Relaxed structures: CaLi2

Films of CaLi2 with (100) faces were cut to different thicknesses. Each has the bulk's composition, and bare surfaces. The in-plane lattice was held at the bulk's, and all atoms relaxed.

CaLi2 (I4/mmm), relaxed in PBEsol (Quantum ESPRESSO):
{"group": "I4/mmm", "cell": {"a": 3.788, "c": 11.337}, "sites": [["Ca", "2b", 0, 0, 0.5], ["Li", "4e", 0, 0, 0.1908]]}

The (100) surface of CaLi2 (I4/mmm), 5.7 Å film, relaxed in PBEsol (Quantum ESPRESSO):
9
Lattice="11.3358 0 0 0 3.788 0 0 0 16.7948" pbc="T T F"
Li 3.586 1.894 6.354
Li 7.75 1.894 6.354
Ca 0 1.894 6.596
Li 2.217 0 8.397
Ca 5.668 0 8.397
Li 9.119 0 8.397
Ca 0 1.894 10.199
Li 3.586 1.894 10.441
Li 7.75 1.894 10.441

The (100) surface of CaLi2 (I4/mmm), 9.5 Å film, relaxed in PBEsol (Quantum ESPRESSO):
15
Lattice="11.3358 0 0 0 3.788 0 0 0 20.5895" pbc="T T F"
Li 3.606 1.894 6.346
Li 7.73 1.894 6.346
Ca 0 1.894 6.561
Li 2.189 0 8.345
Li 9.146 0 8.345
Ca 5.668 0 8.445
Ca 0 1.894 10.295
Li 3.492 1.894 10.295
Li 7.844 1.894 10.295
Ca 5.668 0 12.144
Li 2.189 0 12.244
Li 9.146 0 12.244
Ca 0 1.894 14.029
Li 3.606 1.894 14.244
Li 7.73 1.894 14.244

The (100) surface of CaLi2 (I4/mmm), 13.3 Å film, relaxed in PBEsol (Quantum ESPRESSO):
21
Lattice="11.3358 0 0 0 3.788 0 0 0 24.3843" pbc="T T F"
Li 3.64 1.894 6.332
Li 7.696 1.894 6.332
Ca 0 1.894 6.551
Li 2.197 0 8.318
Li 9.139 0 8.318
Ca 5.668 0 8.479
Ca 0 1.894 10.265
Li 3.486 1.894 10.3
Li 7.85 1.894 10.3
Li 2.138 0 12.192
Ca 5.668 0 12.192
Li 9.198 0 12.192
Ca 0 1.894 14.12
Li 3.486 1.894 14.084
Li 7.85 1.894 14.084
Ca 5.668 0 15.905
Li 2.197 0 16.066
Li 9.139 0 16.066
Ca 0 1.894 17.833
Li 3.64 1.894 18.053
Li 7.696 1.894 18.053

The (100) surface of CaLi2 (I4/mmm), 17.1 Å film, relaxed in PBEsol (Quantum ESPRESSO):
27
Lattice="11.3358 0 0 0 3.788 0 0 0 28.179" pbc="T T F"
Li 3.626 1.894 6.372
Li 7.71 1.894 6.372
Ca 0 1.894 6.603
Li 2.2 0 8.354
Li 9.136 0 8.354
Ca 5.668 0 8.492
Ca 0 1.894 10.28
Li 3.496 1.894 10.305
Li 7.84 1.894 10.305
Li 2.154 0 12.17
Ca 5.668 0 12.212
Li 9.182 0 12.17
Ca 0 1.894 14.09
Li 3.487 1.894 14.09
Li 7.849 1.894 14.09
Li 2.154 0 16.009
Ca 5.668 0 15.968
Li 9.182 0 16.009
Ca 0 1.894 17.899
Li 3.496 1.894 17.874
Li 7.84 1.894 17.874
Ca 5.668 0 19.687
Li 2.2 0 19.825
Li 9.136 0 19.825
Ca 0 1.894 21.576
Li 3.626 1.894 21.807
Li 7.71 1.894 21.807
